Orthorhombic MnNbGa2 from first principles

This crystal was built from MnNbSi2 (P21; itself made from CrSi by substitution) by replacing Si by Ga.

PBEsol: plane-wave DFT, gave the structure
PET-OMat-S: machine-learned potential, relaxed for itself
r2SCAN: meta-GGA DFT, at the PBEsol geometry

Computing times, on virtual CPUs of a shared Intel Xeon (Granite Rapids) server
Method | k-points | One run
PBEsol | 7×7×7 | 2.4 min on 4 CPUs
r2SCAN | 7×7×7 | 2.7 min on 4 CPUs
PET-OMat-S | n/a | under 1 s on 1 CPU
One run is the wall time to compute the 8-atom cell from scratch, at fixed geometry with those k-points, plus any analysis of its bands, orbitals and charges, which differs between methods.

The cell's proportions changed by 25% as it relaxed. The density of states is a broadened average over interpolated bands, and can be 20% or more from the value at the Fermi level itself. The formation energy's elemental references include antiferromagnetic fcc Mn. Bulk MnNbGa2 was computed with parallel spins. At its relaxed geometry under PBEsol, the lower of two antiparallel starts ends about 30 meV per magnetic atom lower, so the moment, gap and stability given are not the ground state's.

Property | PBEsol | PET-OMat-S | r2SCAN
Formation energy (eV/atom) | −0.173 | −0.138 | n/a
Spin moment per atom (μB) | 0.45 | n/a | 0.60
Volume per atom (Å³) | 14.53 | 15.28 | n/a
Bulk modulus (GPa) | n/a | 129 | n/a
Density of states at E_F (states/eV per atom) | 0.58 | n/a | 0.53

It has no band gap in PBEsol, and the states at the Fermi level are mainly Mn d and Nb d.

At 0 K, PET-OMat-S finds no imaginary vibration in a supercell of 64 atoms.

The crystal is orthorhombic (Pmn21). Its primitive cell in extended XYZ format, in Å:
8
Lattice="0 -0.0769 -5.167 -5.3259 0 0 0 4.222 -0.063" pbc="T T T"
Ga -4.628 3.157 -0.716
Ga -3.38 1.032 -1.617
Ga -1.966 0.989 -4.514
Ga -0.717 3.113 -3.613
Mn -1.919 3.153 -0.934
Mn -4.582 0.992 -4.296
Nb -0.724 1.028 -1.868
Nb -3.387 3.117 -3.362